Relaxed structures: MgS

In MgS, a fraction x of the S atoms was replaced by Te. Every composition used one cell of 12 atoms with 6 of these sites, and the atoms and the lattice relaxed.

MgS (started in R3m), relaxed in vdW-DF-cx (SIESTA):
{"group": "Cm", "cell": {"a": 7.038, "b": 4.064, "c": 10.085, "beta": 103.45}, "sites": [["Mg", "2a", 0.0001, 0, 0.0004], ["Mg", "2a", 0.0565, 0.5, 0.668], ["Mg", "2a", 0.2781, 0.5, 0.3356], ["S", "2a", 0.1939, 0.5, 0.0821], ["S", "2a", 0.4164, 0.5, 0.7479], ["S", "2a", 0.4715, 0, 0.4155]]}

Mg6TeS5 (Pm), relaxed in PBEsol (our DFT code):
{"group": "Pm", "cell": {"a": 7.086, "b": 4.102, "c": 10.232, "beta": 103.41}, "sites": [["Mg", "1a", 0.228, 0, 0.6649], ["Mg", "1a", 0.4689, 0, 0.3394], ["Mg", "1a", 0.991, 0, 0.9705], ["Mg", "1b", 0.5006, 0.5, 0.0007], ["Mg", "1b", 0.7172, 0.5, 0.6652], ["Mg", "1b", 0.9261, 0.5, 0.3547], ["S", "1a", 0.3124, 0, 0.914], ["S", "1a", 0.5336, 0, 0.5857], ["S", "1b", 0.031, 0.5, 0.5994], ["S", "1b", 0.5818, 0.5, 0.2516], ["S", "1b", 0.7965, 0.5, 0.9093], ["Te", "1a", 0.0801, 0, 0.2457]]}

Mg6TeS5 (Pm), relaxed in vdW-DF-cx (SIESTA):
{"group": "Pm", "cell": {"a": 7.167, "b": 4.155, "c": 10.343, "beta": 103.42}, "sites": [["Mg", "1a", 0.228, 0, 0.6643], ["Mg", "1a", 0.4675, 0, 0.3391], ["Mg", "1a", 0.9918, 0, 0.971], ["Mg", "1b", 0.5008, 0.5, 0.0006], ["Mg", "1b", 0.7174, 0.5, 0.6655], ["Mg", "1b", 0.9257, 0.5, 0.3543], ["S", "1a", 0.3131, 0, 0.9138], ["S", "1a", 0.5343, 0, 0.5857], ["S", "1b", 0.0312, 0.5, 0.5993], ["S", "1b", 0.5809, 0.5, 0.2517], ["S", "1b", 0.7973, 0.5, 0.9096], ["Te", "1a", 0.0791, 0, 0.2461]]}

Mg2TeS (Pm), relaxed in r2SCAN (our DFT code):
{"group": "Pm", "cell": {"a": 7.411, "b": 4.308, "c": 10.701, "beta": 103.27}, "sites": [["Mg", "1a", 0.0293, 0, 0.0078], ["Mg", "1a", 0.2515, 0, 0.6842], ["Mg", "1a", 0.4161, 0, 0.354], ["Mg", "1b", 0.4723, 0.5, 0.9931], ["Mg", "1b", 0.6982, 0.5, 0.6454], ["Mg", "1b", 0.9606, 0.5, 0.3098], ["S", "1a", 0.0846, 0, 0.2452], ["S", "1a", 0.3105, 0, 0.9207], ["S", "1a", 0.5256, 0, 0.5897], ["Te", "1b", 0.0397, 0.5, 0.578], ["Te", "1b", 0.5738, 0.5, 0.2584], ["Te", "1b", 0.8047, 0.5, 0.9146]]}

Mg2TeS (Pm), relaxed in PBEsol (our DFT code):
{"group": "Pm", "cell": {"a": 7.383, "b": 4.302, "c": 10.636, "beta": 103.28}, "sites": [["Mg", "1a", 0.029, 0, 0.0069], ["Mg", "1a", 0.2525, 0, 0.6849], ["Mg", "1a", 0.4138, 0, 0.3551], ["Mg", "1b", 0.4724, 0.5, 0.994], ["Mg", "1b", 0.699, 0.5, 0.6433], ["Mg", "1b", 0.9595, 0.5, 0.3078], ["S", "1a", 0.0828, 0, 0.2447], ["S", "1a", 0.312, 0, 0.9218], ["S", "1a", 0.5273, 0, 0.5909], ["Te", "1b", 0.0417, 0.5, 0.5771], ["Te", "1b", 0.5729, 0.5, 0.2604], ["Te", "1b", 0.8043, 0.5, 0.914]]}

Mg2TeS (Pm), relaxed in vdW-DF-cx (SIESTA):
{"group": "Pm", "cell": {"a": 7.452, "b": 4.356, "c": 10.759, "beta": 103.22}, "sites": [["Mg", "1a", 0.0286, 0, 0.0061], ["Mg", "1a", 0.2516, 0, 0.6846], ["Mg", "1a", 0.4125, 0, 0.3555], ["Mg", "1b", 0.4741, 0.5, 0.9948], ["Mg", "1b", 0.7013, 0.5, 0.6438], ["Mg", "1b", 0.9572, 0.5, 0.3077], ["S", "1a", 0.0807, 0, 0.2441], ["S", "1a", 0.3132, 0, 0.9218], ["S", "1a", 0.5285, 0, 0.5913], ["Te", "1b", 0.0434, 0.5, 0.5764], ["Te", "1b", 0.5705, 0.5, 0.2609], ["Te", "1b", 0.8053, 0.5, 0.914]]}

Mg6Te5S (Pm), relaxed in PBEsol (our DFT code):
{"group": "Pm", "cell": {"a": 7.737, "b": 4.466, "c": 11.161, "beta": 103.37}, "sites": [["Mg", "1a", 0.2482, 0, 0.6569], ["Mg", "1a", 0.448, 0, 0.359], ["Mg", "1a", 0.9958, 0, 0.9892], ["Mg", "1b", 0.5005, 0.5, 0.0093], ["Mg", "1b", 0.6908, 0.5, 0.6462], ["Mg", "1b", 0.9489, 0.5, 0.3351], ["S", "1a", 0.5307, 0, 0.5861], ["Te", "1a", 0.0879, 0, 0.2468], ["Te", "1a", 0.3101, 0, 0.9129], ["Te", "1b", 0.031, 0.5, 0.5891], ["Te", "1b", 0.5829, 0.5, 0.2659], ["Te", "1b", 0.7923, 0.5, 0.9045]]}

Mg6Te5S (Pm), relaxed in vdW-DF-cx (SIESTA):
{"group": "Pm", "cell": {"a": 7.823, "b": 4.515, "c": 11.274, "beta": 103.34}, "sites": [["Mg", "1a", 0.2476, 0, 0.6567], ["Mg", "1a", 0.4476, 0, 0.3584], ["Mg", "1a", 0.996, 0, 0.9892], ["Mg", "1b", 0.4997, 0.5, 0.0092], ["Mg", "1b", 0.6925, 0.5, 0.6472], ["Mg", "1b", 0.9484, 0.5, 0.3348], ["S", "1a", 0.5312, 0, 0.5861], ["Te", "1a", 0.0876, 0, 0.2468], ["Te", "1a", 0.3098, 0, 0.9126], ["Te", "1b", 0.0314, 0.5, 0.5887], ["Te", "1b", 0.5828, 0.5, 0.2659], ["Te", "1b", 0.7923, 0.5, 0.9054]]}

MgTe (Cm), relaxed in r2SCAN (our DFT code):
{"group": "Cm", "cell": {"a": 7.923, "b": 4.576, "c": 11.496, "beta": 103.29}, "sites": [["Mg", "2a", 0.2221, 0, 0.6662], ["Mg", "2a", 0.4444, 0, 0.3333], ["Mg", "2a", 0.5, 0.5, 0], ["Te", "2a", 0.028, 0.5, 0.5838], ["Te", "2a", 0.0834, 0, 0.2505], ["Te", "2a", 0.3056, 0, 0.9167]]}

MgTe (Cm), relaxed in PBEsol (our DFT code):
{"group": "Cm", "cell": {"a": 7.893, "b": 4.56, "c": 11.435, "beta": 103.31}, "sites": [["Mg", "2a", 0.222, 0, 0.6659], ["Mg", "2a", 0.4443, 0, 0.3331], ["Mg", "2a", 0.4999, 0.5, 0], ["Te", "2a", 0.0281, 0.5, 0.5839], ["Te", "2a", 0.0835, 0, 0.2507], ["Te", "2a", 0.3056, 0, 0.9168]]}
